Relaxed structures: TiV2NbO8

Shear strain was applied to TiV2NbO8 between [001] and [100]. The strain is the decrease of the right angle between them, in hundredths of a radian. Indices refer to the conventional cell of the ordered crystal (Cmm2). On the tetragonal axes of the simpler crystal in which Ti and Nb aren't told apart, [001] is of the type <001> and [100] is of the type <110>. Only the atoms relaxed in the strained cells.

TiV2NbO8 (Cmm2), +1.12% shear strain between [001] and [100], spin-polarized, relaxed in PBEsol (VASP):
{"group": "Cm", "cell": {"a": 6.503, "b": 6.554, "c": 5.851, "beta": 90.64}, "sites": [["Nb", "2a", 0.5, 0.5, 0.4906], ["O", "2a", 0.1944, 0.5, 0.5018], ["O", "2a", 0.2031, 0.5, 0.0105], ["O", "2a", 0.297, 0, 0.0079], ["O", "2a", 0.3052, 0, 0.4994], ["O", "4b", 0.5, 0.2953, 0.251], ["O", "4b", 0.5, 0.3003, 0.756], ["Ti", "2a", 0.0004, 0.5, 0.7485], ["V", "2a", 0.0003, 0.5, 0.2314], ["V", "2a", 0.4996, 0.5, 0.996]]}

TiV2NbO8 (Cmm2), +2.25% shear strain between [001] and [100], spin-polarized, relaxed in PBEsol (VASP):
{"group": "Cm", "cell": {"a": 6.503, "b": 6.554, "c": 5.851, "beta": 91.29}, "sites": [["Nb", "2a", 0.5, 0.5, 0.4905], ["O", "2a", 0.1943, 0.5, 0.503], ["O", "2a", 0.2031, 0.5, 0.0119], ["O", "2a", 0.2971, 0, 0.0067], ["O", "2a", 0.3051, 0, 0.4983], ["O", "4b", 0.5, 0.2952, 0.2511], ["O", "4b", 0.5, 0.3003, 0.756], ["Ti", "2a", 0.0008, 0.5, 0.7483], ["V", "2a", 0.0006, 0.5, 0.2313], ["V", "2a", 0.4992, 0.5, 0.9959]]}

TiV2NbO8 (Cmm2), +3.38% shear strain between [001] and [100], spin-polarized, relaxed in PBEsol (VASP):
{"group": "Cm", "cell": {"a": 6.503, "b": 6.554, "c": 5.852, "beta": 91.94}, "sites": [["Nb", "2a", 0.5, 0.5, 0.4905], ["O", "2a", 0.1942, 0.5, 0.5041], ["O", "2a", 0.2032, 0.5, 0.0133], ["O", "2a", 0.2971, 0, 0.0056], ["O", "2a", 0.3049, 0, 0.4971], ["O", "4b", 0.4999, 0.2951, 0.2512], ["O", "4b", 0.5, 0.3003, 0.756], ["Ti", "2a", 0.0012, 0.5, 0.748], ["V", "2a", 0.0009, 0.5, 0.2311], ["V", "2a", 0.4988, 0.5, 0.9959]]}
